Relaxed structures: Ti

Superlattices of Ti and Sc were built with (0001) interfaces. Each has n planes of Ti and then n of Sc, and n was varied. Each stands free: its atoms and lattice relaxed, so the two kinds of layer share one in-plane lattice. The two pure crystals are given unstrained, in the same structure.

ScTi (P-6m2), 1 + 1 superlattice, relaxed in LDA (VASP):
{"group": "P-6m2", "cell": {"a": 3.039, "c": 4.721}, "sites": [["Sc", "1a", 0, 0, 0], ["Ti", "1d", "1/3", "2/3", 0.5]]}

ScTi (P-6m2), 1 + 1 superlattice, relaxed in r2SCAN (our DFT code):
{"group": "P-6m2", "cell": {"a": 3.124, "c": 4.866}, "sites": [["Sc", "1a", 0, 0, 0], ["Ti", "1d", "1/3", "2/3", 0.5]]}

ScTi (P-3m1), 2 + 2 superlattice, spin-polarized, relaxed in LDA (VASP):
{"group": "P-3m1", "cell": {"a": 3.029, "c": 9.554}, "sites": [["Sc", "2d", "1/3", "2/3", 0.8589], ["Ti", "2d", "1/3", "2/3", 0.3877]]}

ScTi (P-3m1), 2 + 2 superlattice, spin-polarized, relaxed in r2SCAN (our DFT code) (doubtful):
{"group": "P-3m1", "cell": {"a": 3.113, "c": 9.883}, "sites": [["Sc", "2d", "1/3", "2/3", 0.8592], ["Ti", "2d", "1/3", "2/3", 0.391]]}

ScTi (P-6m2), 3 + 3 superlattice, spin-polarized, relaxed in PBEsol (our DFT code):
{"group": "P-6m2", "cell": {"a": 3.075, "c": 14.551}, "sites": [["Sc", "1c", "1/3", "2/3", 0], ["Sc", "2g", 0, 0, 0.1853], ["Ti", "1b", 0, 0, 0.5], ["Ti", "2h", "1/3", "2/3", 0.3502]]}

ScTi (P-6m2), 3 + 3 superlattice, spin-polarized, relaxed in LDA (VASP) (doubtful):
{"group": "P-6m2", "cell": {"a": 3.029, "c": 14.334}, "sites": [["Sc", "1c", "1/3", "2/3", 0], ["Sc", "2g", 0, 0, 0.1849], ["Ti", "1b", 0, 0, 0.5], ["Ti", "2h", "1/3", "2/3", 0.3499]]}

ScTi (P-6m2), 3 + 3 superlattice, spin-polarized, relaxed in r2SCAN (our DFT code) (doubtful):
{"group": "P-6m2", "cell": {"a": 3.116, "c": 14.788}, "sites": [["Sc", "1c", "1/3", "2/3", 0], ["Sc", "2g", 0, 0, 0.186], ["Ti", "1b", 0, 0, 0.5], ["Ti", "2h", "1/3", "2/3", 0.3515]]}

ScTi (P-3m1), 4 + 4 superlattice, spin-polarized, relaxed in PBEsol (our DFT code):
{"group": "P-3m1", "cell": {"a": 3.075, "c": 19.403}, "sites": [["Sc", "2d", "1/3", "2/3", 0.0683], ["Sc", "2d", "1/3", "2/3", 0.7922], ["Ti", "2d", "1/3", "2/3", 0.3312], ["Ti", "2d", "1/3", "2/3", 0.5567]]}

ScTi (P-3m1), 4 + 4 superlattice, spin-polarized, relaxed in LDA (VASP) (doubtful):
{"group": "P-3m1", "cell": {"a": 3.028, "c": 19.126}, "sites": [["Sc", "2d", "1/3", "2/3", 0.068], ["Sc", "2d", "1/3", "2/3", 0.7925], ["Ti", "2d", "1/3", "2/3", 0.3308], ["Ti", "2d", "1/3", "2/3", 0.5568]]}

ScTi (P-3m1), 4 + 4 superlattice, spin-polarized, relaxed in r2SCAN (our DFT code) (doubtful):
{"group": "P-3m1", "cell": {"a": 3.117, "c": 19.712}, "sites": [["Sc", "2d", "1/3", "2/3", 0.0686], ["Sc", "2d", "1/3", "2/3", 0.7913], ["Ti", "2d", "1/3", "2/3", 0.3326], ["Ti", "2d", "1/3", "2/3", 0.5564]]}

Sc (P63/mmc), relaxed in MS-B86bl (VASP):
{"group": "P6_3/mmc", "cell": {"a": 3.364, "c": 5.229}, "sites": [["Sc", "2c", "1/3", "2/3", 0.25]]}
